Relaxed structures: Ga5As4Sb

Biaxial strain was applied to Ga5As4Sb in the (010) plane. Positive strain is tensile. Indices refer to the conventional cell of the ordered crystal (Imm2). On the cubic axes of the simpler crystal in which As and Sb aren't told apart, (010) is of the type {110}. The atoms and the rest of the lattice relaxed, so that the only stress is the imposed one.

Ga5As4Sb (Imm2), relaxed in PBEsol (VASP):
{"group": "Imm2", "cell": {"a": 4.073, "b": 20.342, "c": 5.739}, "sites": [["As", "4d", 0, 0.1031, 0.7492], ["As", "4d", 0, 0.2969, 0.751], ["Ga", "2a", 0, 0, 0.972], ["Ga", "4d", 0, 0.1997, 0.0069], ["Ga", "4d", 0, 0.3932, 0.0069], ["Sb", "2b", 0, 0.5, 0.75]]}

Ga5As4Sb (Imm2), +0.5% biaxial strain in the (010) plane, relaxed in PBEsol (VASP):
{"group": "Imm2", "cell": {"a": 4.094, "b": 20.291, "c": 5.768}, "sites": [["As", "4d", 0, 0.1031, 0.2513], ["As", "4d", 0, 0.297, 0.2494], ["Ga", "2a", 0, 0, 0.0274], ["Ga", "4d", 0, 0.1998, 0.9926], ["Ga", "4d", 0, 0.3933, 0.9926], ["Sb", "2b", 0, 0.5, 0.2507]]}

Ga5As4Sb (Imm2), +1% biaxial strain in the (010) plane, relaxed in PBEsol (VASP):
{"group": "Imm2", "cell": {"a": 4.114, "b": 20.243, "c": 5.797}, "sites": [["As", "4d", 0, 0.1031, 0.7482], ["As", "4d", 0, 0.297, 0.7502], ["Ga", "2a", 0, 0, 0.9731], ["Ga", "4d", 0, 0.1998, 0.0078], ["Ga", "4d", 0, 0.3933, 0.0079], ["Sb", "2b", 0, 0.5, 0.7486]]}

Ga5As4Sb (Imm2), +1.5% biaxial strain in the (010) plane, relaxed in PBEsol (VASP):
{"group": "Imm2", "cell": {"a": 4.134, "b": 20.195, "c": 5.825}, "sites": [["As", "4d", 0, 0.1031, 0.2522], ["As", "4d", 0, 0.297, 0.2501], ["Ga", "2a", 0, 0, 0.0263], ["Ga", "4d", 0, 0.1998, 0.9919], ["Ga", "4d", 0, 0.3933, 0.9917], ["Sb", "2b", 0, 0.5, 0.2521]]}

Ga5As4Sb (Imm2), +1.5% biaxial strain in the (010) plane, other dimensions held, relaxed in PBEsol (VASP):
{"group": "Imm2", "cell": {"a": 4.134, "b": 20.342, "c": 5.825}, "sites": [["As", "4d", 0, 0.1031, 0.2517], ["As", "4d", 0, 0.2971, 0.2497], ["Ga", "2a", 0, 0, 0.0266], ["Ga", "4d", 0, 0.1998, 0.9925], ["Ga", "4d", 0, 0.3934, 0.9922], ["Sb", "2b", 0, 0.5, 0.2515]]}
